Relaxed structures: CuIn4

In CuIn4, every Cu atom was replaced by Ni, Ag or Au. Each began in the structure of CuIn4, and the atoms and the lattice relaxed within its symmetry.

AuIn4 (I4/mmm), held on the lattice of CuIn4, relaxed in PBE:
{"group": "I4/mmm", "cell": {"a": 3.302, "c": 21.646}, "sites": [["Au", "2a", 0, 0, 0], ["In", "4e", 0, 0, 0.1956], ["In", "4e", 0, 0, 0.4145]]}
